In6GaN7 (I-4m2)

The starting structure is that of InN (F-43m), with 1/7 of the In replaced by Ga in one ordered arrangement.

How was it computed?
r2SCAN: meta-GGA DFT (our DFT code), gave the structure
PBEsol: plane-wave DFT (our DFT code), relaxed for itself
PET-MAD-S 1.6: machine-learned potential, relaxed for itself

Computing times, on virtual CPUs of a shared AMD EPYC server
Method | k-points | One run
r2SCAN (our DFT code) | 8×8×8 | 1.8 min on 1 CPU
r2SCAN (VASP) | 8×8×8 | not given
PBEsol (our DFT code) | 8×8×8 | 90 s on 1 CPU
MS-PBEl (VASP) | 8×8×8 | not given
r2SCAN+D3(BJ) (our DFT code) | 8×8×8 | 69 s on 1 CPU
HSE06 (our DFT code) | 4×4×4 | 95 s on 2 CPUs
PBE0+SOC (our DFT code) | 4×4×4 | 3.6 min on 12 CPUs
PET-MAD-S 1.6 | n/a | under 1 s on 1 CPU
One run is the wall time to compute the 14-atom cell from scratch, at fixed geometry with those k-points, plus any analysis of its bands, orbitals and charges, which differs between methods. Semilocal runs correct the energies, forces and stresses of HSE06 (our DFT code) and PBE0+SOC (our DFT code) for a coarse k-mesh, and a single run's time leaves them out.

The hardness isn't simulated, but is estimated as 0.151 times the shear modulus, by Teter's empirical rule. In tests on known covalent crystals, that was typically within 20% of the measured hardness, and at times 50% off. It leaves out the hardening of real samples by alloying, dopants and other defects.

Where are the atoms?
{"space_group": "I-4m2 (No. 119)", "abc_angstrom": [3.477, 3.477, 34.617], "angles": [90, 90, 90], "sites": [["N", "4f", 0.5, 0, 0.0287], ["N", "4f", 0, 0.5, 0.1025], ["N", "4f", 0.5, 0, 0.1763], ["N", "2c", 0, 0.5, 0.25], ["Ga", "2b", 0, 0, 0.5], ["In", "4e", 0, 0, 0.3606], ["In", "4e", 0, 0, 0.0657], ["In", "4e", 0, 0, 0.2131]]}

In has 4 N at 2.16 Å; Ga has 4 N at 2.00 Å.

What does the calculation predict?
Method | Formation energy (eV/atom) | Bulk modulus (GPa) | Vickers hardness estimate (GPa) | Shear modulus (GPa)
r2SCAN | −0.141 | n/a | n/a | n/a
PBEsol | −0.050 | 141 | 8.7 | 57
PET-MAD-S 1.6 | −0.170 | 144 | 8.9 | 59

The tight-binding model GFN1-xTB disagrees on the Vickers hardness estimate, giving 4.9 GPa.

What is known of its stability?
At 0 K, PBEsol finds no imaginary vibration at the zone centre.